Relaxed structures: Hf3ZrNb2N6

Biaxial strain was applied to Hf3ZrNb2N6 in the (0001) plane. Positive strain is tensile. The atoms and the rest of the lattice relaxed, so that the only stress is the imposed one.

Hf3ZrNb2N6 (P3m1), -1% biaxial strain in the (0001) plane, relaxed in PBE (Quantum ESPRESSO):
{"group": "P3m1", "cell": {"a": 3.164, "c": 15.711}, "sites": [["Hf", "1a", 0, 0, 0.4139], ["Hf", "1c", "2/3", "1/3", 0.0864], ["Hf", "1c", "2/3", "1/3", 0.5857], ["N", "1a", 0, 0, 0.167], ["N", "1a", 0, 0, 0.6656], ["N", "1b", "1/3", "2/3", 0.0033], ["N", "1b", "1/3", "2/3", 0.4997], ["N", "1c", "2/3", "1/3", 0.3343], ["N", "1c", "2/3", "1/3", 0.8298], ["Nb", "1b", "1/3", "2/3", 0.2508], ["Nb", "1b", "1/3", "2/3", 0.7494], ["Zr", "1a", 0, 0, 0.914]]}

Hf3ZrNb2N6 (P3m1), -2% biaxial strain in the (0001) plane, relaxed in PBE (Quantum ESPRESSO):
{"group": "P3m1", "cell": {"a": 3.132, "c": 15.877}, "sites": [["Hf", "1a", 0, 0, 0.4145], ["Hf", "1c", "2/3", "1/3", 0.086], ["Hf", "1c", "2/3", "1/3", 0.5851], ["N", "1a", 0, 0, 0.1671], ["N", "1a", 0, 0, 0.6656], ["N", "1b", "1/3", "2/3", 0.0034], ["N", "1b", "1/3", "2/3", 0.4997], ["N", "1c", "2/3", "1/3", 0.3342], ["N", "1c", "2/3", "1/3", 0.8298], ["Nb", "1b", "1/3", "2/3", 0.2507], ["Nb", "1b", "1/3", "2/3", 0.7493], ["Zr", "1a", 0, 0, 0.9146]]}

Hf3ZrNb2N6 (P3m1), -3% biaxial strain in the (0001) plane, relaxed in PBE (Quantum ESPRESSO):
{"group": "P3m1", "cell": {"a": 3.1, "c": 16.037}, "sites": [["Hf", "1a", 0, 0, 0.415], ["Hf", "1c", "2/3", "1/3", 0.0856], ["Hf", "1c", "2/3", "1/3", 0.5847], ["N", "1a", 0, 0, 0.167], ["N", "1a", 0, 0, 0.6656], ["N", "1b", "1/3", "2/3", 0.0035], ["N", "1b", "1/3", "2/3", 0.4997], ["N", "1c", "2/3", "1/3", 0.3342], ["N", "1c", "2/3", "1/3", 0.8298], ["Nb", "1b", "1/3", "2/3", 0.2506], ["Nb", "1b", "1/3", "2/3", 0.7492], ["Zr", "1a", 0, 0, 0.9151]]}

Hf3ZrNb2N6 (P3m1), -3% biaxial strain in the (0001) plane, other dimensions held, relaxed in PBE (Quantum ESPRESSO):
{"group": "P3m1", "cell": {"a": 3.1, "c": 15.566}, "sites": [["Hf", "1a", 0, 0, 0.4144], ["Hf", "1c", "2/3", "1/3", 0.086], ["Hf", "1c", "2/3", "1/3", 0.5852], ["N", "1a", 0, 0, 0.1674], ["N", "1a", 0, 0, 0.6661], ["N", "1b", "1/3", "2/3", 0.003], ["N", "1b", "1/3", "2/3", 0.4997], ["N", "1c", "2/3", "1/3", 0.3338], ["N", "1c", "2/3", "1/3", 0.8298], ["Nb", "1b", "1/3", "2/3", 0.2507], ["Nb", "1b", "1/3", "2/3", 0.7493], ["Zr", "1a", 0, 0, 0.9145]]}
